Computed properties of ZrNi4Sb (F-43m)

The starting structure is a calculated one from the Alexandria database (agm003199959).

Our DFT code relaxed the cell in r2SCAN, with our DFT code's soft PAW datasets, plane waves to 500 eV, Gaussian smearing of 0.1 eV. A copy was also relaxed with the hybrid HSE06 (our DFT code) and PBEsol (our DFT code).

Computing times, on virtual CPUs of a shared AMD EPYC server
Method | k-points | One run
r2SCAN (our DFT code) | 9×9×9 | 64 s on 1 CPU
PBEsol (our DFT code) | 9×9×9 | 48 s on 1 CPU
r2SCAN-L (VASP) | 9×9×9 | not given
r2SCAN (our DFT code, second run) | 9×9×9 | 40 s on 1 CPU
HISS (our DFT code) | 7×7×7 | 54 s on 8 CPUs
HSE06 (our DFT code) | 7×7×7 | 60 s on 8 CPUs
One run is the wall time to compute the 6-atom cell from scratch, at fixed geometry with those k-points, plus any analysis of its bands, orbitals and charges, which differs between methods.

r2SCAN tends to overstate a metal's moments. HSE06 tends to make a metal's bands too wide and its moments too large, so a GGA is often nearer to measurement. The density of states is a broadened average over interpolated bands, and can be 20% or more from the value at the Fermi level itself. The spins were started parallel, and another order may lie lower.

The crystal is cubic (F-43m). Its primitive cell in extended XYZ format, in Å:
6
Lattice="0 3.4418 3.4418 3.4418 0 3.4418 3.4418 3.4418 0" pbc="T T T"
Ni 4.307 2.577 4.307
Ni 4.307 4.307 2.577
Ni 2.577 2.577 2.577
Ni 2.577 4.307 4.307
Zr 0 0 0
Sb 5.163 5.163 5.163

At 0 K, PBEsol finds it unstable, with imaginary vibration at the zone centre (down to 30i cm⁻¹), though the hybrid HISS in our DFT code finds no imaginary vibration at the zone centre.

Property | r2SCAN | HSE06 | PBEsol
Formation energy (eV/atom) | −0.329 | −0.394 | −0.373
Spin moment per atom (μB) | 0.18 | 0.20 | 0.16
Volume per atom (Å³) | 13.59 | 13.59 | 13.39
Bulk modulus (GPa) | 178 | 170 | 183
Density of states at E_F (states/eV per atom) | 0.31 | 0.12 | 0.63
Shear modulus (GPa) | 59 | 55 | 58

It has no band gap in r2SCAN, and the states at the Fermi level are mainly Ni d. It has none in HISS or HSE06 either. All-electron PBEsol in the program FLEUR disagrees on the density of states at E_F, giving 0.95 states/eV per atom. The machine-learned potential MACE-MPA-0 disagrees on the shear modulus, giving 34 GPa.